Relaxed structures: BPO4

Hydrostatic pressure was applied to BPO4. The atoms and the lattice relaxed at each pressure.

BPO4 (I-4), relaxed in PBE+D3(BJ) (CP2K):
{"group": "I-4", "cell": {"a": 4.328, "c": 6.709}, "sites": [["B", "2d", 0, 0.5, 0.75], ["O", "8g", 0.1483, 0.7405, 0.8733], ["P", "2a", 0, 0, 0]]}

BPO4 (I-4), at 1.5 GPa, relaxed in PBEsol (VASP):
{"group": "I-4", "cell": {"a": 4.329, "c": 6.661}, "sites": [["B", "2d", 0, 0.5, 0.75], ["O", "8g", 0.1435, 0.7406, 0.873], ["P", "2a", 0, 0, 0]]}

BPO4 (I-4), at 1.5 GPa, relaxed in PBE+D3(BJ) (CP2K):
{"group": "I-4", "cell": {"a": 4.277, "c": 6.703}, "sites": [["B", "2d", 0, 0.5, 0.75], ["O", "8g", 0.1541, 0.7402, 0.8732], ["P", "2a", 0, 0, 0]]}

BPO4 (I-4), at 3 GPa, relaxed in PBEsol (VASP):
{"group": "I-4", "cell": {"a": 4.277, "c": 6.653}, "sites": [["B", "2d", 0, 0.5, 0.75], ["O", "8g", 0.15, 0.7402, 0.873], ["P", "2a", 0, 0, 0]]}

BPO4 (I-4), at 3 GPa, relaxed in PBE+D3(BJ) (CP2K):
{"group": "I-4", "cell": {"a": 4.23, "c": 6.701}, "sites": [["B", "2d", 0, 0.5, 0.75], ["O", "8g", 0.1595, 0.7399, 0.8732], ["P", "2a", 0, 0, 0]]}

BPO4 (I-4), at 4.5 GPa, relaxed in PBEsol (VASP):
{"group": "I-4", "cell": {"a": 4.228, "c": 6.649}, "sites": [["B", "2d", 0, 0.5, 0.75], ["O", "8g", 0.1558, 0.7399, 0.873], ["P", "2a", 0, 0, 0]]}

BPO4 (I-4), at 4.5 GPa, relaxed in PBE+D3(BJ) (CP2K):
{"group": "I-4", "cell": {"a": 4.186, "c": 6.701}, "sites": [["B", "2d", 0, 0.5, 0.75], ["O", "8g", 0.1643, 0.7397, 0.8731], ["P", "2a", 0, 0, 0]]}
